Computed properties of In4V2O7 (P-3m1)

This crystal was built from Tl4V2O7 (P-3m1) by replacing Tl by In.

Method
Structure relaxed by PBE in a DFT program. Also run on that structure: the hybrid HSE06. Relaxed separately: the machine-learned potential PET-MAD-S 1.6.

Computing times, on virtual CPUs of a shared Intel Xeon (Granite Rapids) server
Method | k-points | One run
PBE | 6×6×4 | 61 s on 1 CPU
r2SCAN | 6×6×4 | 67 s on 1 CPU
HSE06 | 3×3×2 | 2 min on 2 CPUs
PET-MAD-S 1.6 | n/a | under 1 s on 1 CPU
One run is the wall time to compute the 13-atom cell from scratch, at fixed geometry with those k-points, plus any analysis of its bands, orbitals and charges, which differs between methods.

A machine-learned potential finds that this structure, once disturbed, distorts and gains at least 12 meV per atom.

Structure
The crystal is trigonal (P-3m1). Its primitive cell in fractional coordinates:
a, b, c = 5.943, 5.943, 7.806 Å; α, β, γ = 90°, 90°, 120°
O 0.8419 0.1581 0.2021
O 0.8419 0.6839 0.2021
O 0.3161 0.1581 0.2021
O 0.6839 0.8419 0.7979
O 0.1581 0.3161 0.7979
O 0.1581 0.8419 0.7979
O 0 0 0.5
V 0 0 0.73
V 0 0 0.27
In 0.3333 0.6667 0.0842
In 0.6667 0.3333 0.9158
In 0.6667 0.3333 0.3974
In 0.3333 0.6667 0.6026

V has 4 O at 1.71 to 1.80 Å.

Properties
Property | Method and value
Band gap (eV) | PBE gives 0.77, HSE06 gives 1.26
Formation energy (eV/atom) | PBE gives −1.686
Volume per atom (Å³) | PBE gives 18.37, PET-MAD-S 1.6 gives 17.63
Bulk modulus (GPa) | PBE gives 32, PET-MAD-S 1.6 gives 42
Harmonic-mean electron mass (m_e) | PBE gives 0.850
Harmonic-mean hole mass (m_e) | PBE gives 0.27

In PBE the gap is indirect; the valence edge is mainly In s; the conduction edge is mainly V d.

Stability
At 0 K, PBE finds it unstable, with imaginary vibration at the zone centre (down to 26i cm⁻¹).